Relaxed structures: TaWMo

Films of TaWMo were cut with (100) or (110) faces. Each has the bulk's composition, and bare surfaces. The in-plane lattice was held at the bulk's, and all atoms relaxed.

TaWMo (I4mm), relaxed in r2SCAN:
{"group": "I4mm", "cell": {"a": 3.193, "c": 9.646}, "sites": [["Mo", "2a", 0, 0, 0.337], ["Ta", "2a", 0, 0, 0.6677], ["W", "2a", 0, 0, 0.9953]]}

TaWMo (I4mm), relaxed in r2SCAN+SOC:
{"group": "I4mm", "cell": {"a": 3.193, "c": 9.649}, "sites": [["Mo", "2a", 0, 0, 0.3369], ["Ta", "2a", 0, 0, 0.6678], ["W", "2a", 0, 0, 0.9952]]}

The (100) surface of TaWMo (I4mm), 12.7 Å film, relaxed in r2SCAN:
24
Lattice="3.193 0 0 0 9.6464 0 0 0 24.1187" pbc="T T F"
Ta 1.596 8.055 6.435
Mo 1.596 1.214 6.567
W 1.596 5.181 6.623
Ta 0 3.215 7.932
Mo 0 6.461 8.109
W 0 9.638 8.111
Mo 1.596 1.581 9.643
W 1.596 4.858 9.644
Ta 1.596 8.032 9.733
Ta 0 3.205 11.219
W 0 0.044 11.285
Mo 0 6.395 11.28
Mo 1.596 1.571 12.838
W 1.596 4.867 12.834
Ta 1.596 8.028 12.9
Ta 0 3.209 14.386
W 0 0.034 14.474
Mo 0 6.404 14.476
Mo 1.596 1.638 16.009
W 1.596 4.815 16.008
Ta 1.596 8.038 16.187
W 0 0.358 17.496
Mo 0 6.038 17.552
Ta 0 3.232 17.684

The (100) surface of TaWMo (I4mm), 12.7 Å film, relaxed in PBEsol:
24
Lattice="3.1757 0 0 0 9.5824 0 0 0 24.1187" pbc="T T F"
Ta 1.588 7.998 6.462
Mo 1.588 1.248 6.614
W 1.588 5.127 6.658
Ta 0 3.188 7.95
Mo 0 6.418 8.131
W 0 9.573 8.129
Mo 1.588 1.569 9.659
W 1.588 4.821 9.657
Ta 1.588 7.978 9.739
Ta 0 3.182 11.225
W 0 0.038 11.293
Mo 0 6.355 11.286
Mo 1.588 1.563 12.832
W 1.588 4.829 12.825
Ta 1.588 7.973 12.894
Ta 0 3.187 14.38
W 0 0.03 14.462
Mo 0 6.36 14.46
Mo 1.588 1.627 15.988
W 1.588 4.781 15.99
Ta 1.588 7.979 16.168
W 0 0.336 17.461
Mo 0 6.039 17.505
Ta 0 3.207 17.657

The (100) surface of TaWMo (I4mm), 12.7 Å film, relaxed in r2SCAN+SOC:
24
Lattice="3.1926 0 0 0 9.6494 0 0 0 24.1187" pbc="T T F"
Ta 1.596 8.078 6.448
Mo 1.596 1.227 6.571
W 1.596 5.141 6.636
Ta 0 3.213 7.945
Mo 0 6.462 8.096
W 0 9.647 8.114
Mo 1.596 1.583 9.648
W 1.596 4.864 9.646
Ta 1.596 8.032 9.725
Ta 0 3.207 11.225
W 0 0.046 11.285
Mo 0 6.397 11.278
Mo 1.596 1.573 12.841
W 1.596 4.87 12.834
Ta 1.596 8.031 12.894
Ta 0 3.207 14.394
W 0 0.039 14.473
Mo 0 6.408 14.47
Mo 1.596 1.638 16.023
W 1.596 4.822 16.005
Ta 1.596 8.037 16.173
W 0 0.316 17.483
Mo 0 6.052 17.548
Ta 0 3.253 17.671

The (110) surface of TaWMo (I4mm), 13.5 Å film, relaxed in r2SCAN:
18
Lattice="5.3255 0.0039 0 -1.9174 4.0882 0 0 0 24.2316" pbc="T T F"
Mo 1.408 0.66 6.536
Ta 1.952 3.409 6.5
W -0.905 2.069 6.584
W 0.031 0.015 8.725
Ta 2.901 1.36 8.724
Mo 0.471 2.715 8.724
Mo 1.423 0.668 10.989
W -0.92 2.062 10.993
Ta 1.945 3.406 10.996
W 0.039 0.018 13.238
Ta 2.903 1.362 13.236
Mo 0.465 2.712 13.242
Mo 1.43 0.671 15.508
W -0.927 2.059 15.506
Ta 1.942 3.405 15.507
W 0.054 0.025 17.647
Ta 2.911 1.365 17.731
Mo 0.449 2.704 17.695

The (110) surface of TaWMo (I4mm), 13.5 Å film, relaxed in PBEsol:
18
Lattice="5.2913 0.0014 0 -1.9071 4.0661 0 0 0 24.2316" pbc="T T F"
Ta 1.937 3.389 6.522
Mo 1.399 0.656 6.577
W -0.901 2.058 6.613
W 0.027 0.012 8.745
Ta 2.881 1.351 8.743
Mo 0.471 2.701 8.743
Mo 1.418 0.665 10.997
W -0.919 2.049 11
Ta 1.931 3.386 11
W 0.035 0.016 13.232
Ta 2.885 1.353 13.231
Mo 0.465 2.698 13.234
Mo 1.425 0.668 15.489
W -0.927 2.046 15.486
Ta 1.928 3.384 15.489
W 0.053 0.025 17.619
Ta 2.891 1.356 17.71
Mo 0.446 2.689 17.654

The (110) surface of TaWMo (I4mm), 13.5 Å film, relaxed in r2SCAN+SOC:
18
Lattice="5.3267 0.0048 0 -1.9172 4.0877 0 0 0 24.2316" pbc="T T F"
Mo 1.409 0.661 6.532
Ta 1.951 3.408 6.505
W -0.904 2.07 6.585
W 0.033 0.015 8.725
Ta 2.901 1.36 8.724
Mo 0.472 2.715 8.724
Mo 1.424 0.668 10.989
W -0.919 2.062 10.993
Ta 1.944 3.405 10.996
W 0.04 0.019 13.238
Ta 2.903 1.362 13.236
Mo 0.466 2.712 13.243
Mo 1.431 0.671 15.507
W -0.926 2.059 15.507
Ta 1.942 3.404 15.507
W 0.055 0.026 17.647
Ta 2.91 1.365 17.727
Mo 0.451 2.705 17.699
